Relaxed structures: SiGe

In SiGe, a fraction x of the Si atoms was replaced by Sn. Every composition used one cell of 8 atoms with 4 of these sites, and the atoms and the lattice relaxed.

SiGe (F-43m), relaxed in LDA (GPAW):
{"group": "F-43m", "cell": {"a": 5.513}, "sites": [["Ge", "4b", 0, 0, 0.5], ["Si", "4d", 0.25, 0.25, 0.75]]}

SnSi3Ge4 (P-43m), relaxed in LDA (GPAW):
{"group": "P-43m", "cell": {"a": 5.641}, "sites": [["Ge", "4e", 0.239, 0.239, 0.239], ["Si", "3d", 0, 0, 0.5], ["Sn", "1b", 0.5, 0.5, 0.5]]}

SnSiGe2 (P-4m2), relaxed in LDA (GPAW):
{"group": "P-4m2", "cell": {"a": 4.073, "c": 5.798}, "sites": [["Ge", "2g", 0, 0.5, 0.7267], ["Si", "1d", 0, 0, 0.5], ["Sn", "1b", 0.5, 0.5, 0]]}

Sn3SiGe4 (P-43m), relaxed in LDA (GPAW):
{"group": "P-43m", "cell": {"a": 5.909}, "sites": [["Ge", "4e", 0.2622, 0.2622, 0.2622], ["Si", "1b", 0.5, 0.5, 0.5], ["Sn", "3d", 0, 0, 0.5]]}
